Relaxed structures: Hf2Zr2Al3

In Hf2Zr2Al3, one Zr atom in 12 was replaced by Ti, Nb or Ta. All runs used one cell of 42 atoms, in which the atoms and the lattice relaxed.

Ti substituting for Zr in Hf2Zr2Al3 (P6/mmm), 1 in 12, relaxed in r2SCAN:
{"group": "P-62m", "cell": {"a": 9.295, "c": 10.822}, "sites": [["Al", "6i", 0, 0.166, 0.248], ["Al", "12l", 0.1665, 0.4998, 0.2494], ["Hf", "6i", 0, 0.6669, 0.3784], ["Hf", "6i", 0, 0.6684, 0.1205], ["Ti", "1a", 0, 0, 0], ["Zr", "1b", 0, 0, 0.5], ["Zr", "2c", "1/3", "2/3", 0], ["Zr", "2d", "1/3", "2/3", 0.5], ["Zr", "3f", 0, 0.3305, 0], ["Zr", "3g", 0, 0.3333, 0.5]]}

Ti substituting for Zr in Hf2Zr2Al3 (P6/mmm), 1 in 12, relaxed in PBEsol:
{"group": "P-62m", "cell": {"a": 9.235, "c": 10.726}, "sites": [["Al", "6i", 0, 0.166, 0.2479], ["Al", "12l", 0.1665, 0.4998, 0.2494], ["Hf", "6i", 0, 0.6669, 0.3782], ["Hf", "6i", 0, 0.6684, 0.1208], ["Ti", "1a", 0, 0, 0], ["Zr", "1b", 0, 0, 0.5], ["Zr", "2c", "1/3", "2/3", 0], ["Zr", "2d", "1/3", "2/3", 0.5], ["Zr", "3f", 0, 0.3306, 0], ["Zr", "3g", 0, "1/3", 0.5]]}

Nb substituting for Zr in Hf2Zr2Al3 (P6/mmm), 1 in 12, relaxed in r2SCAN:
{"group": "P-62m", "cell": {"a": 9.297, "c": 10.82}, "sites": [["Al", "6i", 0, 0.1654, 0.2466], ["Al", "12l", 0.1666, 0.4997, 0.249], ["Hf", "6i", 0, 0.6669, 0.3785], ["Hf", "6i", 0, 0.6682, 0.1206], ["Nb", "1a", 0, 0, 0], ["Zr", "1b", 0, 0, 0.5], ["Zr", "2c", "1/3", "2/3", 0], ["Zr", "2d", "1/3", "2/3", 0.5], ["Zr", "3f", 0, 0.33, 0], ["Zr", "3g", 0, 0.3333, 0.5]]}

Nb substituting for Zr in Hf2Zr2Al3 (P6/mmm), 1 in 12, relaxed in PBEsol:
{"group": "P-62m", "cell": {"a": 9.237, "c": 10.722}, "sites": [["Al", "6i", 0, 0.1655, 0.2467], ["Al", "12l", 0.1665, 0.4997, 0.249], ["Hf", "6i", 0, 0.6669, 0.3782], ["Hf", "6i", 0, 0.6682, 0.1209], ["Nb", "1a", 0, 0, 0], ["Zr", "1b", 0, 0, 0.5], ["Zr", "2c", "1/3", "2/3", 0], ["Zr", "2d", "1/3", "2/3", 0.5], ["Zr", "3f", 0, 0.3299, 0], ["Zr", "3g", 0, 0.3332, 0.5]]}

Ta substituting for Zr in Hf2Zr2Al3 (P6/mmm), 1 in 12, relaxed in r2SCAN:
{"group": "P-62m", "cell": {"a": 9.292, "c": 10.819}, "sites": [["Al", "6i", 0, 0.1654, 0.2465], ["Al", "12l", 0.1665, 0.4998, 0.2489], ["Hf", "6i", 0, 0.6669, 0.3784], ["Hf", "6i", 0, 0.6694, 0.1203], ["Ta", "1a", 0, 0, 0], ["Zr", "1b", 0, 0, 0.5], ["Zr", "2c", "1/3", "2/3", 0], ["Zr", "2d", "1/3", "2/3", 0.5], ["Zr", "3f", 0, 0.33, 0], ["Zr", "3g", 0, 0.3333, 0.5]]}

Ta substituting for Zr in Hf2Zr2Al3 (P6/mmm), 1 in 12, relaxed in PBEsol:
{"group": "P-62m", "cell": {"a": 9.234, "c": 10.722}, "sites": [["Al", "6i", 0, 0.1655, 0.2467], ["Al", "12l", 0.1665, 0.4998, 0.2489], ["Hf", "6i", 0, 0.6669, 0.3782], ["Hf", "6i", 0, 0.6694, 0.1207], ["Ta", "1a", 0, 0, 0], ["Zr", "1b", 0, 0, 0.5], ["Zr", "2c", "1/3", "2/3", 0], ["Zr", "2d", "1/3", "2/3", 0.5], ["Zr", "3f", 0, 0.33, 0], ["Zr", "3g", 0, 0.3333, 0.5]]}
